Relaxed structures: InGaSb2

A uniaxial stress strained InGaSb2 along [1-100]. Positive strain is tensile. The atoms and the rest of the lattice relaxed, so that the only stress is the imposed one.

InGaSb2 (P3m1), -2% uniaxial strain along [1-100], relaxed in PBE (VASP):
{"group": "Cm", "cell": {"a": 7.692, "b": 4.563, "c": 7.501, "beta": 90.06}, "sites": [["Ga", "2a", 0.1671, 0.5, 0.9997], ["In", "2a", 0.0001, 0, 0.4968], ["Sb", "2a", 0.0031, 0, 0.1141], ["Sb", "2a", 0.1631, 0.5, 0.6397]]}

InGaSb2 (P3m1), -1% uniaxial strain along [1-100], relaxed in PBE (VASP):
{"group": "Cm", "cell": {"a": 7.77, "b": 4.546, "c": 7.49, "beta": 90.03}, "sites": [["Ga", "2a", 0.167, 0.5, 0], ["In", "2a", 0.4999, 0.5, 0.4971], ["Sb", "2a", 0.0016, 0, 0.1138], ["Sb", "2a", 0.1648, 0.5, 0.6393]]}

InGaSb2 (P3m1), +1% uniaxial strain along [1-100], relaxed in PBE (VASP):
{"group": "Cm", "cell": {"a": 7.927, "b": 4.517, "c": 7.468, "beta": 90.03}, "sites": [["Ga", "2a", 0.3338, 0, 0.0006], ["In", "2a", 0.4997, 0.5, 0.498], ["Sb", "2a", 0.0016, 0, 0.1131], ["Sb", "2a", 0.3315, 0, 0.6384]]}

InGaSb2 (P3m1), +2% uniaxial strain along [1-100], relaxed in PBE (VASP):
{"group": "Cm", "cell": {"a": 8.006, "b": 4.503, "c": 7.457, "beta": 90.06}, "sites": [["Ga", "2a", 0.3342, 0, 0.0009], ["In", "2a", 0.4996, 0.5, 0.4985], ["Sb", "2a", 0.003, 0, 0.1129], ["Sb", "2a", 0.3298, 0, 0.638]]}

InGaSb2 (P3m1), +2% uniaxial strain along [1-100], other dimensions held, relaxed in PBE (VASP):
{"group": "Cm", "cell": {"a": 8.006, "b": 4.531, "c": 7.479, "beta": 90.0}, "sites": [["Ga", "2a", 0.3341, 0, 0.0007], ["In", "2a", 0.4997, 0.5, 0.4987], ["Sb", "2a", 0.0023, 0, 0.113], ["Sb", "2a", 0.3306, 0, 0.6378]]}
